Relaxed structures: In2PAs

Hydrostatic pressure was applied to In2PAs. The atoms and the lattice relaxed at each pressure.

In2PAs (P-4m2), at 0.5 GPa, relaxed in PBEsol (GPAW):
{"group": "P-4m2", "cell": {"a": 4.215, "c": 5.947}, "sites": [["As", "1b", 0.5, 0.5, 0], ["In", "2g", 0, 0.5, 0.7417], ["P", "1d", 0, 0, 0.5]]}

In2PAs (P-4m2), at 1 GPa, relaxed in PBEsol (GPAW):
{"group": "P-4m2", "cell": {"a": 4.204, "c": 5.932}, "sites": [["As", "1b", 0.5, 0.5, 0], ["In", "2g", 0, 0.5, 0.7417], ["P", "1d", 0, 0, 0.5]]}

In2PAs (P-4m2), at 2 GPa, relaxed in PBEsol (GPAW):
{"group": "P-4m2", "cell": {"a": 4.184, "c": 5.903}, "sites": [["As", "1b", 0.5, 0.5, 0], ["In", "2g", 0, 0.5, 0.7416], ["P", "1d", 0, 0, 0.5]]}
